Relaxed structures from a DFT study of B on Hf's site in HfO2 (P21/c)

They can include metastable forms and reference structures, such as a clean host or a free molecule. Learned potentials proposed many of the starting structures, and made any amorphous part.

A periodic cell (1 B, 47 Hf and 96 O atoms, charge +2, atomic moments summing to 0.9 μB), relaxed in r2SCAN:
144
Lattice="-4.249 10.3634 -5.2171 -4.249 -10.3634 -5.2171 -6.8419 0 10.4537" pbc="T T T"
B -7.515 -0.834 -8.776
O -7.409 0.762 -8.577
O -8.494 -1.326 -7.747
O -6.84 0.992 -7.289
O -6.842 -4.274 -7.055
Hf -10.256 -0.203 -6.734
Hf -8.019 -2.838 -6.262
Hf -8.132 2.454 -6.269
O -6.362 3.477 -6.009
O -6.355 -1.649 -5.949
O -4.498 -8.958 -5.48
O -4.522 1.225 -5.388
O -4.496 -3.927 -5.34
O -9.632 1.258 -5.282
O -4.488 6.443 -5.33
O -9.118 -1.259 -5.126
O -7.244 1.607 -4.544
O -7.264 -3.496 -4.421
O -7.275 6.881 -4.42
Hf -5.544 -7.587 -4.16
Hf -5.595 2.792 -4.15
Hf -10.684 -2.368 -4.128
Hf -5.565 -2.378 -4.109
Hf -5.582 7.974 -4.115
Hf -8.465 -4.987 -3.692
Hf -3.354 -4.98 -3.699
Hf -8.464 0.194 -3.691
Hf -3.353 0.209 -3.703
Hf -8.478 5.397 -3.678
Hf -3.373 5.378 -3.7
O -6.752 -6.081 -3.402
O -11.88 -0.876 -3.379
O -6.762 -0.913 -3.37
O -6.79 4.257 -3.398
O -10.029 -3.851 -2.72
O -4.901 -3.847 -2.718
O -10.035 1.318 -2.704
O -4.92 1.328 -2.746
O -4.931 6.527 -2.705
O -5.079 -8.938 -2.583
O -4.427 -6.484 -2.507
O -9.555 -1.333 -2.492
O -4.416 -1.334 -2.485
O -9.579 3.835 -2.476
O -4.454 3.854 -2.499
O -7.718 -4.299 -1.812
O -2.575 -4.292 -1.829
O -7.692 0.898 -1.842
O -2.603 0.896 -1.837
O -7.726 6.057 -1.812
O -12.877 0.882 -1.732
Hf -6.029 -5.393 -1.538
Hf -11.146 -0.212 -1.511
Hf -5.992 -0.225 -1.519
Hf -6.017 4.955 -1.519
Hf -8.893 -2.798 -1.087
Hf -3.756 -2.809 -1.08
Hf -8.879 2.354 -1.103
Hf -3.791 2.382 -1.089
Hf -8.905 7.552 -1.078
O -7.197 -6.89 -0.767
O -12.304 -1.714 -0.761
O -7.183 -1.706 -0.778
O -1.983 -1.699 -0.764
O -7.193 3.461 -0.794
O -2.105 3.511 -0.79
O -7.19 8.648 -0.789
O -12.354 3.366 -0.649
O -10.466 -3.919 -0.115
O -5.333 -3.929 -0.116
O -10.494 1.272 -0.101
O -5.347 1.253 -0.119
O -10.468 6.427 -0.106
O -5.347 6.428 -0.104
O -4.879 -6.456 0.124
O -9.997 -6.432 0.105
O -9.994 -1.258 0.125
O -4.844 -1.266 0.127
O -9.962 3.94 0.133
O -4.88 3.914 0.116
O -8.18 -8.656 0.827
O -8.144 -3.484 0.804
O -8.168 1.707 0.797
O -3.016 1.681 0.778
O -8.145 6.916 0.803
Hf -6.47 -7.579 1.112
Hf -11.556 -2.438 1.066
Hf -6.431 -2.384 1.091
Hf -6.439 2.8 1.086
Hf -11.377 2.886 1.124
Hf -9.329 -4.965 1.515
Hf -9.323 0.201 1.513
Hf -4.204 0.213 1.528
Hf -9.297 5.446 1.536
O -7.631 -0.895 1.818
O -7.61 4.312 1.804
O -7.665 -6.109 1.877
O -12.961 -1.117 1.919
O -2.469 -0.898 1.858
O -12.757 4.188 1.856
O -10.884 -3.863 2.495
O -5.814 -3.878 2.506
O -10.955 1.32 2.457
O -5.777 1.318 2.481
O -10.896 6.51 2.506
O -10.454 -6.512 2.686
O -10.509 -1.337 2.713
O -5.313 -1.349 2.738
O -5.302 3.835 2.725
O -10.384 3.857 2.73
O -10.44 9.046 2.817
O -8.604 -4.349 3.437
O -8.621 0.85 3.403
O -3.473 0.861 3.432
O -8.563 6.087 3.397
Hf -12.012 -5.389 3.704
Hf -6.902 -5.421 3.72
Hf -11.963 -0.279 3.712
Hf -6.881 -0.229 3.7
Hf -11.995 4.954 3.714
Hf -6.86 4.964 3.683
Hf -9.869 -7.937 4
Hf -9.771 2.353 4.136
Hf -4.657 2.368 4.137
Hf -9.76 -2.833 4.154
Hf -9.754 7.541 4.154
O -8.066 -1.725 4.429
O -8.07 3.467 4.398
O -6.228 1.251 5.075
O -10.817 -6.436 5.324
O -10.842 -1.274 5.337
O -10.877 3.906 5.335
O -5.756 -1.267 5.37
O -10.688 9.125 5.606
O -9.007 -3.494 6.023
O -9.045 1.711 5.997
O -8.986 6.811 5.988
Hf -7.321 -2.371 6.338
Hf -7.335 2.814 6.258
Hf -5.094 0.2 6.752
O -8.512 4.283 7.041
O -8.48 -0.864 7.052
O -6.659 1.339 7.642
Hf -7.734 -0.14 8.952

A periodic cell (1 B, 23 Hf and 48 O atoms, charge +2, net moment 1 μB), relaxed in HSE06:
72
Lattice="5.9776 -5.1817 -5.2301 5.9776 5.1817 -5.2301 3.3847 0 10.4407" pbc="T T T"
O 8.487 0.87 -7.047
Hf 10.184 -0.196 -6.766
Hf 7.331 2.387 -6.319
O 8.976 -1.797 -5.9
O 10.842 1.285 -5.322
O 6.258 -1.213 -5.172
O 11.363 -1.216 -5.165
O 6.391 3.984 -4.864
O 8.095 1.642 -4.484
Hf 9.744 2.772 -4.164
Hf 9.953 -2.274 -4.14
Hf 6.883 0.206 -3.728
Hf 12.058 0.273 -3.728
B 6.954 4.384 -3.577
O 7.045 -4.39 -3.375
O 8.578 -0.983 -3.403
O 10.456 1.345 -2.743
O 5.331 1.366 -2.73
O 5.162 -3.771 -2.619
O 5.981 3.888 -2.556
O 5.796 -1.285 -2.548
O 10.977 -1.296 -2.542
O 7.635 -4.147 -2.134
O 7.683 0.92 -1.873
O 12.81 1.003 -1.914
O 2.482 0.918 -1.782
Hf 4.182 -0.179 -1.561
Hf 9.361 -0.199 -1.558
Hf 14.489 -0.106 -1.519
Hf 6.353 -2.699 -1.103
Hf 6.506 2.352 -1.101
O 3.056 -1.698 -0.783
O 8.125 -1.658 -0.831
O 8.126 3.571 -0.744
O 4.876 1.287 -0.131
O 10.006 1.283 -0.137
O 5.356 -1.249 0.092
O 10.487 -1.235 0.061
O 7.279 -3.558 0.585
O 12.361 1.679 0.726
O 7.211 1.715 0.762
Hf 8.893 -2.346 0.987
Hf 8.904 2.851 1.106
Hf 6.009 0.238 1.489
Hf 11.14 0.246 1.485
O 7.667 -0.92 1.809
O 2.361 -1.083 1.899
O 12.831 -0.936 1.895
O 7.735 4.319 1.856
O 9.581 -3.815 2.37
O 4.396 1.349 2.42
O 9.587 1.358 2.465
O 10.006 -1.286 2.638
O 4.827 -1.291 2.692
O 10.04 3.895 2.782
O 6.761 0.942 3.343
Hf 3.371 -0.223 3.68
Hf 8.45 -0.169 3.664
Hf 10.609 -2.712 3.95
Hf 5.587 -2.779 4.133
Hf 5.625 2.416 4.125
O 7.242 -1.605 4.443
O 7.372 3.553 4.472
O 9.148 -3.727 4.932
O 4.033 1.275 5.006
O 9.123 1.31 5.083
O 4.485 -1.238 5.333
O 6.339 1.732 5.987
Hf 8.091 -2.377 6.247
Hf 8.051 2.819 6.306
Hf 5.169 0.223 6.716
O 6.854 -0.875 7.036

A periodic cell (1 B, 23 Hf and 48 O atoms, net moment 1 μB), relaxed in HSE06:
72
Lattice="5.9776 -5.1817 -5.2301 5.9776 5.1817 -5.2301 3.3847 0 10.4407" pbc="T T T"
O 8.402 0.818 -7.009
Hf 10.202 -0.213 -6.793
Hf 7.27 -2.832 -6.318
Hf 7.268 2.34 -6.338
O 8.984 -1.741 -5.973
O 10.795 1.279 -5.275
O 6.003 3.831 -5.234
O 6.224 -1.291 -5.104
O 11.335 -1.236 -5.108
O 8.077 -3.566 -4.369
O 7.969 1.813 -4.373
Hf 9.814 -2.321 -4.157
Hf 9.722 2.804 -4.166
Hf 4.619 2.795 -4.028
Hf 6.849 0.19 -3.717
Hf 11.96 0.234 -3.717
O 8.605 -0.859 -3.433
O 5.284 1.249 -2.736
O 10.391 1.352 -2.724
O 5.127 -3.77 -2.57
O 5.826 -1.328 -2.513
O 10.922 -1.316 -2.495
O 5.632 3.711 -2.431
O 7.72 -4.216 -2.089
O 12.724 0.921 -1.88
O 2.506 0.865 -1.82
O 7.609 0.87 -1.822
Hf 14.458 -0.118 -1.59
Hf 4.206 -0.246 -1.54
Hf 9.31 -0.215 -1.535
Hf 6.375 -2.821 -1.144
Hf 6.417 2.356 -1.115
O 2.996 -1.733 -0.794
O 8.137 -1.729 -0.836
O 8.138 3.494 -0.843
O 4.867 1.249 -0.123
O 9.953 1.25 -0.117
O 5.341 -1.283 0.092
O 10.452 -1.276 0.1
O 7.231 -3.575 0.647
O 7.169 1.717 0.798
O 12.277 1.667 0.778
Hf 8.876 -2.388 1.035
Hf 8.871 2.806 1.092
Hf 6 0.218 1.504
Hf 11.077 0.198 1.526
O 2.638 -0.601 1.721
O 7.672 -0.933 1.802
O 12.751 -0.913 1.826
B 2.05 0.639 1.813
O 7.702 4.309 1.792
O 9.58 -3.869 2.413
O 9.503 1.323 2.48
O 4.461 1.362 2.49
O 9.985 -1.372 2.721
O 4.849 -1.33 2.721
O 10.035 3.84 2.702
O 6.747 0.871 3.391
Hf 8.441 -0.26 3.715
Hf 3.408 -0.24 3.763
Hf 5.595 2.369 4.125
Hf 5.559 -2.82 4.154
O 7.223 -1.687 4.445
O 7.36 3.495 4.429
O 9.035 -3.816 4.951
O 4.035 1.244 5.069
O 9.112 1.206 5.105
O 4.476 -1.273 5.342
O 6.317 1.706 6.004
Hf 8.077 -2.489 6.317
Hf 5.187 0.18 6.746
O 6.866 -0.933 7.044

A periodic cell (1 B, 23 Hf and 48 O atoms, net moment 1 μB), relaxed in HSE06:
72
Lattice="5.9776 -5.1817 -5.2301 5.9776 5.1817 -5.2301 3.3847 0 10.4407" pbc="T T T"
O 8.549 0.882 -7.081
Hf 10.229 -0.339 -6.767
Hf 7.401 2.324 -6.367
Hf 7.3 -2.82 -6.349
O 8.966 -1.741 -5.929
O 10.909 1.224 -5.506
O 6.174 -1.161 -5.123
O 11.266 -1.312 -5.026
O 6.13 4.51 -4.824
O 7.653 -3.721 -4.455
O 8.102 1.7 -4.449
B 6.349 -4.435 -4.325
Hf 9.882 2.701 -4.246
Hf 9.725 -2.438 -4.085
Hf 4.723 2.876 -4.086
Hf 6.885 0.224 -3.708
Hf 12.017 0.182 -3.725
O 8.527 -0.986 -3.37
O 5.538 -4 -3.117
O 5.321 1.231 -2.754
O 10.423 1.274 -2.799
O 5.754 -1.41 -2.521
O 10.894 -1.365 -2.491
O 5.649 3.647 -2.355
O 7.636 0.846 -1.824
O 2.54 0.913 -1.827
O 12.695 0.853 -1.819
O 7.692 -4.335 -1.622
Hf 4.237 -0.23 -1.524
Hf 9.352 -0.239 -1.53
Hf 14.437 -0.184 -1.516
Hf 6.536 -2.864 -1.186
Hf 6.452 2.311 -1.053
O 3.059 -1.725 -0.794
O 8.176 -1.715 -0.779
O 8.148 3.42 -0.784
O 4.831 1.235 -0.085
O 9.982 1.253 -0.147
O 5.406 -1.269 0.076
O 10.48 -1.254 0.112
O 7.137 -3.42 0.85
O 7.181 1.686 0.835
O 12.287 1.715 0.782
Hf 8.878 -2.369 1.096
Hf 8.896 2.793 1.099
Hf 5.973 0.189 1.535
Hf 11.123 0.203 1.495
O 2.98 -0.866 1.82
O 7.714 -0.866 1.836
O 12.775 -0.937 1.846
O 7.736 4.301 1.817
O 9.564 -3.857 2.471
O 4.439 1.33 2.537
O 9.587 1.315 2.474
O 4.914 -1.361 2.705
O 10.018 -1.327 2.72
O 10.023 3.836 2.819
O 6.76 0.895 3.41
Hf 8.462 -0.18 3.693
Hf 3.313 -0.186 3.779
Hf 5.571 -2.814 4.138
Hf 5.618 2.379 4.173
O 7.228 -1.649 4.43
O 7.367 3.473 4.455
O 8.959 -3.72 4.946
O 4.065 1.278 5.144
O 9.181 1.404 5.084
O 4.472 -1.259 5.387
O 6.392 1.719 6.035
Hf 8.012 -2.33 6.288
Hf 5.17 0.247 6.753
O 6.814 -0.902 7.073

A periodic cell (24 Hf and 48 O atoms), relaxed in DD-RSH-CAM:
72
Lattice="5.9776 -5.1817 -5.2301 5.9776 5.1817 -5.2301 3.3847 0 10.4407" pbc="T T T"
O 8.479 0.872 -7.049
Hf 10.194 -0.211 -6.76
Hf 7.306 -2.802 -6.318
Hf 7.306 2.38 -6.318
O 9.023 -1.72 -6.03
O 10.859 1.258 -5.354
O 6.21 -1.258 -5.113
O 11.323 -1.258 -5.119
O 6.21 3.924 -5.113
O 8.046 -3.462 -4.437
O 8.046 1.72 -4.436
Hf 9.762 -2.38 -4.148
Hf 9.762 2.802 -4.148
Hf 6.874 0.21 -3.707
Hf 11.987 0.21 -3.713
O 8.589 -0.873 -3.418
O 5.314 -3.849 -2.736
O 5.313 1.333 -2.736
O 10.427 1.333 -2.742
O 5.777 -1.333 -2.501
O 10.891 -1.333 -2.507
O 5.777 3.849 -2.501
O 7.615 -4.309 -1.825
O 2.502 0.872 -1.819
O 7.615 0.872 -1.825
O 12.728 0.872 -1.832
Hf 4.217 -0.211 -1.53
Hf 9.33 -0.211 -1.536
Hf 14.443 -0.211 -1.543
Hf 6.442 -2.802 -1.095
Hf 6.442 2.38 -1.095
O 3.045 -1.72 -0.8
O 8.158 -1.72 -0.807
O 8.158 3.462 -0.807
O 4.881 1.258 -0.124
O 9.995 1.258 -0.13
O 5.345 -1.258 0.111
O 10.459 -1.258 0.104
O 7.182 -3.462 0.787
O 7.182 1.72 0.787
O 12.295 1.72 0.781
Hf 8.898 -2.38 1.075
Hf 8.898 2.802 1.075
Hf 0.896 0.21 1.523
Hf 6.01 0.21 1.517
Hf 11.123 0.21 1.51
O 2.612 -0.873 1.812
O 7.725 -0.873 1.806
O 12.838 -0.873 1.799
O 7.725 4.309 1.806
O 9.562 -3.849 2.481
O 4.449 1.333 2.488
O 9.562 1.333 2.481
O 4.913 -1.333 2.723
O 10.026 -1.333 2.716
O 10.026 3.849 2.716
O 6.751 0.872 3.398
Hf 3.353 -0.211 3.694
Hf 8.466 -0.211 3.687
Hf 5.578 -2.802 4.129
Hf 5.578 2.38 4.129
O 7.294 -1.72 4.417
O 7.294 3.462 4.417
O 9.13 -3.924 5.093
O 4.017 1.258 5.1
O 9.13 1.258 5.093
O 4.481 -1.258 5.334
O 6.317 1.72 6.011
Hf 8.034 -2.38 6.299
Hf 8.034 2.802 6.299
Hf 5.146 0.21 6.741
O 6.861 -0.873 7.029

A periodic cell (1 B, 23 Hf and 48 O atoms, charge +2, net moment 1 μB), relaxed in DD-RSH-CAM:
72
Lattice="5.9776 -5.1817 -5.2301 5.9776 5.1817 -5.2301 3.3847 0 10.4407" pbc="T T T"
O 8.495 0.884 -7.067
Hf 10.19 -0.181 -6.769
Hf 7.335 2.387 -6.32
O 8.971 -1.788 -5.892
O 10.849 1.295 -5.321
O 6.242 -1.211 -5.17
O 11.361 -1.208 -5.168
O 6.388 3.969 -4.835
O 8.105 1.628 -4.503
Hf 9.74 2.766 -4.162
Hf 9.96 -2.261 -4.144
Hf 6.89 0.203 -3.732
Hf 12.059 0.278 -3.731
B 6.947 4.353 -3.556
O 8.581 -0.982 -3.392
O 7.026 -4.424 -3.338
O 10.467 1.345 -2.744
O 5.342 1.356 -2.736
O 5.179 -3.773 -2.617
O 5.788 -1.28 -2.548
O 10.972 -1.292 -2.54
O 5.971 3.871 -2.547
O 7.621 -4.166 -2.124
O 7.692 0.928 -1.889
O 12.814 1.018 -1.931
O 2.492 0.933 -1.803
Hf 4.18 -0.176 -1.564
Hf 9.361 -0.193 -1.561
Hf 14.48 -0.094 -1.527
Hf 6.349 -2.692 -1.101
Hf 6.515 2.349 -1.103
O 3.047 -1.685 -0.765
O 8.12 -1.647 -0.824
O 8.126 3.572 -0.731
O 4.892 1.292 -0.135
O 10.021 1.283 -0.141
O 5.346 -1.249 0.093
O 10.476 -1.24 0.061
O 7.28 -3.56 0.576
O 7.219 1.703 0.75
O 12.37 1.664 0.709
Hf 8.884 -2.345 0.986
Hf 8.901 2.847 1.108
Hf 6.012 0.234 1.487
Hf 11.143 0.244 1.482
O 7.662 -0.927 1.821
O 2.342 -1.104 1.917
O 12.828 -0.948 1.909
O 7.73 4.314 1.864
O 9.594 -3.813 2.357
O 4.405 1.35 2.41
O 9.598 1.358 2.461
O 9.994 -1.277 2.636
O 4.809 -1.286 2.692
O 10.026 3.901 2.792
O 6.765 0.957 3.327
Hf 3.368 -0.223 3.687
Hf 8.441 -0.165 3.663
Hf 10.611 -2.7 3.935
Hf 5.59 -2.774 4.132
Hf 5.631 2.42 4.126
O 7.236 -1.595 4.458
O 7.372 3.57 4.486
O 9.157 -3.718 4.918
O 4.044 1.28 4.998
O 9.133 1.315 5.075
O 4.475 -1.241 5.34
O 6.346 1.719 5.97
Hf 8.088 -2.385 6.247
Hf 8.05 2.81 6.306
Hf 5.174 0.22 6.712
O 6.846 -0.889 7.05

A periodic cell (1 B, 23 Hf and 48 O atoms, charge +1), relaxed in DD-RSH-CAM:
72
Lattice="5.9776 -5.1817 -5.2301 5.9776 5.1817 -5.2301 3.3847 0 10.4407" pbc="T T T"
O 8.439 0.787 -7.043
Hf 10.253 -0.232 -6.83
Hf 7.377 2.259 -6.386
Hf 7.34 -2.822 -6.311
O 8.992 -1.747 -5.982
O 10.815 1.271 -5.286
O 6.187 -1.314 -5.099
O 11.332 -1.247 -5.135
O 6.069 5.06 -5.052
O 8.096 -3.558 -4.374
O 7.98 1.815 -4.405
Hf 9.83 -2.333 -4.151
Hf 9.734 2.809 -4.161
Hf 6.857 0.192 -3.713
Hf 11.939 0.231 -3.747
O 8.595 -0.878 -3.436
O 5.269 1.222 -2.759
O 10.392 1.346 -2.744
O 5.116 -3.754 -2.565
O 5.795 -1.318 -2.501
O 10.913 -1.32 -2.506
O 5.624 3.66 -2.475
O 7.718 -4.226 -2.119
O 7.61 0.87 -1.859
O 12.71 0.919 -1.909
O 2.513 0.881 -1.828
Hf 14.368 -0.199 -1.657
Hf 9.303 -0.228 -1.552
Hf 4.211 -0.229 -1.517
Hf 6.383 -2.821 -1.146
Hf 6.424 2.346 -1.13
O 3.025 -1.748 -0.799
O 8.127 -1.723 -0.817
O 8.14 3.476 -0.843
O 9.964 1.227 -0.14
O 4.876 1.251 -0.124
O 5.342 -1.285 0.114
O 10.447 -1.305 0.091
O 7.247 -3.608 0.626
O 7.187 1.667 0.77
O 12.268 1.656 0.783
Hf 8.869 -2.413 1.036
Hf 8.866 2.752 1.084
Hf 6.007 0.203 1.519
Hf 11.078 0.156 1.491
O 2.673 -0.582 1.717
O 7.674 -0.965 1.838
O 12.744 -0.949 1.83
B 2.035 0.628 1.79
O 7.665 4.243 1.78
O 9.551 -3.893 2.457
O 9.542 1.266 2.456
O 4.488 1.36 2.495
O 10.003 -1.397 2.729
O 4.847 -1.335 2.752
O 9.991 3.786 2.787
O 6.764 0.854 3.402
Hf 8.445 -0.273 3.702
Hf 3.397 -0.242 3.768
Hf 5.609 2.369 4.123
Hf 5.556 -2.826 4.154
O 7.26 -1.743 4.462
O 7.401 3.428 4.473
O 9.042 -3.949 5.049
O 4.046 1.229 5.083
O 9.156 1.304 5.085
O 4.457 -1.292 5.375
O 6.304 1.68 6.031
Hf 8.004 -2.428 6.39
Hf 7.948 2.758 6.378
Hf 5.136 0.172 6.774
O 6.814 -0.942 7.08

A periodic cell (1 B, 23 Hf and 48 O atoms, net moment 1 μB), relaxed in DD-RSH-CAM:
72
Lattice="5.9776 -5.1817 -5.2301 5.9776 5.1817 -5.2301 3.3847 0 10.4407" pbc="T T T"
O 8.556 0.884 -7.096
Hf 10.219 -0.345 -6.758
Hf 7.299 -2.82 -6.35
Hf 7.411 2.32 -6.375
O 8.96 -1.742 -5.914
O 10.92 1.222 -5.51
O 6.165 -1.154 -5.12
O 11.259 -1.313 -5.017
O 6.106 4.527 -4.822
O 7.641 -3.719 -4.471
O 8.118 1.68 -4.468
B 6.336 -4.423 -4.333
Hf 9.888 2.69 -4.25
Hf 9.729 -2.439 -4.081
Hf 4.717 2.876 -4.084
Hf 6.891 0.222 -3.709
Hf 12.024 0.178 -3.722
O 8.525 -0.995 -3.356
O 5.538 -3.987 -3.13
O 5.331 1.223 -2.757
O 10.436 1.268 -2.809
O 5.746 -1.409 -2.516
O 10.885 -1.365 -2.484
O 5.622 3.631 -2.34
O 2.546 0.921 -1.837
O 7.647 0.859 -1.839
O 12.704 0.866 -1.833
O 7.714 -4.309 -1.633
Hf 4.234 -0.231 -1.523
Hf 9.351 -0.235 -1.529
Hf 14.433 -0.181 -1.512
Hf 6.544 -2.86 -1.185
Hf 6.453 2.305 -1.051
O 3.06 -1.725 -0.786
O 8.17 -1.7 -0.763
O 8.137 3.435 -0.77
O 9.993 1.258 -0.155
O 4.84 1.232 -0.085
O 5.394 -1.274 0.083
O 10.472 -1.255 0.116
O 7.148 -3.432 0.838
O 7.189 1.671 0.822
O 12.291 1.712 0.769
Hf 8.878 -2.368 1.098
Hf 8.892 2.789 1.099
Hf 5.975 0.18 1.54
Hf 11.131 0.202 1.488
O 2.955 -0.881 1.822
O 7.73 4.287 1.834
O 7.709 -0.878 1.853
O 12.768 -0.947 1.859
O 9.573 -3.859 2.468
O 4.448 1.324 2.533
O 9.6 1.31 2.466
O 4.9 -1.363 2.707
O 10.012 -1.326 2.723
O 10.014 3.833 2.827
O 6.769 0.906 3.399
Hf 8.464 -0.177 3.694
Hf 3.315 -0.182 3.783
Hf 5.575 -2.807 4.132
Hf 5.622 2.381 4.173
O 7.223 -1.635 4.442
O 7.358 3.485 4.47
O 8.956 -3.708 4.938
O 4.076 1.278 5.141
O 9.194 1.415 5.081
O 4.461 -1.258 5.393
O 6.398 1.71 6.023
Hf 8.009 -2.327 6.285
Hf 5.175 0.246 6.756
O 6.807 -0.91 7.085

A periodic cell (1 B, 23 Hf and 48 O atoms, net moment 1 μB), relaxed in DD-RSH-CAM:
72
Lattice="5.9776 -5.1817 -5.2301 5.9776 5.1817 -5.2301 3.3847 0 10.4407" pbc="T T T"
O 8.411 0.823 -7.029
Hf 10.201 -0.212 -6.795
Hf 7.27 -2.831 -6.316
Hf 7.282 2.331 -6.345
O 8.976 -1.733 -5.961
O 10.804 1.283 -5.278
O 6.018 3.832 -5.219
O 6.213 -1.294 -5.099
O 11.326 -1.235 -5.104
O 8.092 -3.57 -4.374
O 7.982 1.798 -4.391
Hf 9.814 -2.32 -4.155
Hf 9.723 2.803 -4.168
Hf 4.604 2.784 -4.027
Hf 6.852 0.188 -3.717
Hf 11.961 0.235 -3.721
O 8.598 -0.869 -3.42
O 5.289 1.242 -2.742
O 10.399 1.352 -2.728
O 5.128 -3.766 -2.565
O 5.815 -1.324 -2.51
O 10.911 -1.31 -2.494
O 5.608 3.694 -2.423
O 7.736 -4.199 -2.097
O 12.727 0.935 -1.897
O 2.509 0.875 -1.83
O 7.614 0.881 -1.837
Hf 14.441 -0.121 -1.59
Hf 4.202 -0.242 -1.54
Hf 9.305 -0.212 -1.537
Hf 6.377 -2.814 -1.145
Hf 6.42 2.356 -1.116
O 2.994 -1.726 -0.784
O 8.127 -1.715 -0.823
O 8.133 3.504 -0.832
O 4.878 1.251 -0.127
O 9.963 1.252 -0.123
O 5.331 -1.282 0.094
O 10.44 -1.278 0.102
O 7.235 -3.582 0.634
O 7.177 1.707 0.785
O 12.283 1.654 0.763
Hf 8.873 -2.392 1.034
Hf 8.867 2.803 1.092
Hf 6.004 0.218 1.506
Hf 11.08 0.192 1.519
O 2.643 -0.593 1.733
O 7.666 -0.942 1.813
O 12.743 -0.925 1.837
B 2.06 0.645 1.817
O 7.693 4.301 1.802
O 9.581 -3.873 2.411
O 9.518 1.319 2.472
O 4.476 1.365 2.486
O 9.977 -1.372 2.725
O 4.841 -1.328 2.727
O 10.021 3.839 2.713
O 6.756 0.879 3.379
Hf 8.437 -0.26 3.714
Hf 3.409 -0.235 3.767
Hf 5.609 2.379 4.124
Hf 5.56 -2.816 4.153
O 7.365 3.492 4.449
O 7.216 -1.678 4.458
O 9.034 -3.812 4.941
O 4.046 1.246 5.065
O 9.128 1.207 5.096
O 4.466 -1.275 5.347
O 6.319 1.691 5.997
Hf 8.071 -2.49 6.316
Hf 5.182 0.176 6.751
O 6.854 -0.943 7.059

A periodic cell (24 Hf and 48 O atoms), relaxed in HSE06:
72
Lattice="5.9776 -5.1817 -5.2301 5.9776 5.1817 -5.2301 3.3847 0 10.4407" pbc="T T T"
O 8.48 0.872 -7.046
Hf 10.195 -0.216 -6.763
Hf 7.306 -2.807 -6.315
Hf 7.306 2.374 -6.315
O 9.022 -1.721 -6.033
O 10.855 1.256 -5.356
O 6.213 -1.257 -5.111
O 11.326 -1.256 -5.118
O 6.213 3.925 -5.111
O 8.047 -3.461 -4.433
O 8.047 1.721 -4.433
Hf 9.763 -2.374 -4.151
Hf 9.763 2.807 -4.151
Hf 6.873 0.216 -3.704
Hf 11.986 0.216 -3.71
O 8.588 -0.872 -3.422
O 5.311 -3.848 -2.738
O 5.311 1.334 -2.738
O 10.424 1.334 -2.744
O 5.781 -1.334 -2.498
O 10.894 -1.334 -2.505
O 5.781 3.848 -2.498
O 7.616 -4.31 -1.822
O 2.502 0.872 -1.816
O 7.616 0.872 -1.822
O 12.729 0.872 -1.828
Hf 4.217 -0.216 -1.533
Hf 9.331 -0.216 -1.539
Hf 14.444 -0.216 -1.546
Hf 6.442 -2.807 -1.092
Hf 6.441 2.374 -1.092
O 3.044 -1.721 -0.803
O 8.158 -1.721 -0.809
O 8.158 3.461 -0.809
O 4.878 1.256 -0.126
O 9.992 1.256 -0.132
O 5.348 -1.256 0.113
O 10.462 -1.257 0.106
O 7.182 -3.461 0.79
O 7.182 1.721 0.79
O 12.296 1.721 0.784
Hf 8.898 -2.374 1.072
Hf 8.899 2.807 1.072
Hf 0.896 0.216 1.526
Hf 6.009 0.216 1.52
Hf 11.123 0.216 1.513
O 2.611 -0.872 1.809
O 7.724 -0.872 1.802
O 12.838 -0.872 1.796
O 7.724 4.31 1.802
O 9.559 -3.848 2.479
O 4.446 1.334 2.486
O 9.559 1.334 2.479
O 4.916 -1.334 2.725
O 10.029 -1.334 2.718
O 10.029 3.848 2.718
O 6.752 0.872 3.402
Hf 3.353 -0.216 3.691
Hf 8.467 -0.216 3.684
Hf 5.577 -2.808 4.132
Hf 5.577 2.374 4.132
O 7.293 -1.721 4.414
O 7.293 3.461 4.414
O 9.127 -3.925 5.091
O 4.014 1.256 5.098
O 9.127 1.256 5.091
O 4.485 -1.257 5.337
O 6.318 1.721 6.014
Hf 8.034 -2.374 6.296
Hf 8.034 2.807 6.296
Hf 5.145 0.216 6.743
O 6.86 -0.872 7.027

A periodic cell (1 B, 23 Hf and 48 O atoms, charge +3), relaxed in HSE06:
72
Lattice="5.9776 -5.1817 -5.2301 5.9776 5.1817 -5.2301 3.3847 0 10.4407" pbc="T T T"
O 8.574 0.914 -7.091
Hf 10.149 -0.277 -6.729
Hf 7.343 2.377 -6.339
O 8.977 -1.778 -5.895
O 10.848 1.313 -5.399
O 6.251 -1.202 -5.186
O 11.364 -1.208 -5.154
O 6.378 3.899 -4.862
O 8.102 1.63 -4.498
Hf 9.741 2.774 -4.183
Hf 9.965 -2.267 -4.119
Hf 6.897 0.199 -3.727
Hf 12.065 0.29 -3.741
B 6.933 4.165 -3.588
O 8.575 -0.998 -3.386
O 6.791 -4.289 -3.197
O 10.46 1.347 -2.78
O 5.479 -3.918 -2.735
O 5.331 1.312 -2.741
O 5.979 3.79 -2.558
O 5.751 -1.337 -2.549
O 10.977 -1.289 -2.542
O 7.616 -4.074 -2.043
O 7.696 0.918 -1.889
O 12.791 0.998 -1.911
O 2.486 0.939 -1.794
Hf 4.166 -0.173 -1.57
Hf 9.382 -0.184 -1.565
Hf 14.457 -0.109 -1.532
Hf 6.516 2.311 -1.084
Hf 6.393 -2.612 -1.017
O 3.039 -1.683 -0.776
O 8.127 -1.594 -0.782
O 8.121 3.562 -0.751
O 10.037 1.291 -0.156
O 4.881 1.3 -0.124
O 5.338 -1.22 0.114
O 10.501 -1.228 0.06
O 7.264 -3.488 0.656
O 12.397 1.68 0.711
O 7.23 1.7 0.763
Hf 8.914 -2.313 1.011
Hf 8.905 2.858 1.101
Hf 6.011 0.251 1.511
Hf 11.177 0.253 1.468
O 7.669 -0.904 1.826
O 7.735 4.334 1.841
O 2.326 -1.042 1.878
O 12.852 -0.955 1.904
O 9.579 -3.799 2.373
O 4.405 1.359 2.433
O 9.631 1.356 2.45
O 10.022 -1.274 2.637
O 4.792 -1.289 2.694
O 10.023 3.898 2.789
O 6.772 0.964 3.34
Hf 8.457 -0.146 3.642
Hf 3.35 -0.218 3.689
Hf 10.598 -2.72 3.938
Hf 5.58 -2.773 4.115
Hf 5.611 2.413 4.125
O 7.238 -1.584 4.436
O 7.36 3.551 4.477
O 9.147 -3.73 4.923
O 4.005 1.283 5.005
O 9.133 1.306 5.064
O 4.476 -1.233 5.336
O 6.317 1.71 5.973
Hf 8.067 -2.314 6.176
Hf 8.019 2.759 6.287
Hf 5.146 0.22 6.721
O 6.83 -0.876 7.035
